Crystal record: In2Al5GaTe3SeS4 (Cm)

In2Al5GaTe3SeS4 was built from InGa3Te2S2 (P3m1; itself made from GaTe by substitution) by replacing 83.3% of the Ga by Al in an ordered pattern, then replacing 25% of the Te by Se in an ordered pattern.

HSE06+D3: hybrid DFT (VASP), gave the structure
r2SCAN+D3(BJ): meta-GGA DFT (our DFT code), relaxed for itself

Computing times, on virtual CPUs of a shared AMD EPYC server
Method | k-points | One run
HSE06+D3 (VASP) | 3×2×3 | not given
r2SCAN+D3(BJ) (our DFT code) | 7×4×7 | 2.5 min on 4 CPUs
r2SCAN+D4 (VASP) | 7×4×7 | not given
TM (VASP) | 7×4×7 | not given
One run is the wall time to compute the 16-atom cell from scratch, at fixed geometry with those k-points, plus any analysis of its bands, orbitals and charges, which differs between methods. Semilocal runs correct the energies, forces and stresses of HSE06+D3 (VASP) for a coarse k-mesh, and a single run's time leaves them out.

Spin-orbit coupling is left out of the properties listed below, though the crystal holds Te. The formation energy's elemental references include the S8 molecule. HSE06+D3 (VASP): In tests on layered crystals, this functional mostly had a layer's own lattice within 1%, but put the layers 2 to 3% too far apart. The HSE06+D3 k-mesh is coarse, which can put its gap about 0.1 eV off.

Method | Band gap (eV) | Formation energy (eV/atom) | Volume per atom (Å³) | Harmonic-mean hole mass (m_e)
HSE06+D3 | 1.20 | n/a | 26.82 | n/a
r2SCAN+D3(BJ) | 0.75 | −0.658 | 26.39 | 0.37

In HSE06+D3 the valence edge is mainly Te p. rVV10 in our DFT code disagrees on the band gap, giving 0.37 eV. Local-orbital LDA in the program CP2K disagrees on the band gap, giving 0.38 eV.

Its HSE06+D3 energy of mixing from In2Al5GaTe4S4 and In2Al5GaSe4S4 in the Cm structure is +4 meV/atom.

The crystal is monoclinic (Cm). Its primitive cell in extended XYZ format, in Å:
16
Lattice="0 -3.8368 0 -6.6306 0 -0.0057 3.3051 -1.9184 -16.8671" pbc="T T T"
S -5.508 -1.918 -1.682
S -2.213 -3.837 -1.699
S 2.195 -3.837 -15.236
S -1.119 -1.918 -15.246
Al 1.089 -1.918 -14.344
Al -2.223 -3.837 -14.356
Al -4.441 -3.837 -5.122
Al -1.071 -1.918 -5.208
Al -4.411 -3.837 -2.559
Ga -1.107 -1.918 -2.703
In 1.092 -1.918 -11.684
In -2.234 -3.837 -11.698
Se -4.436 -3.837 -10.339
Te -1.133 -1.918 -10.045
Te 1.139 -1.918 -6.549
Te -2.223 -3.837 -6.511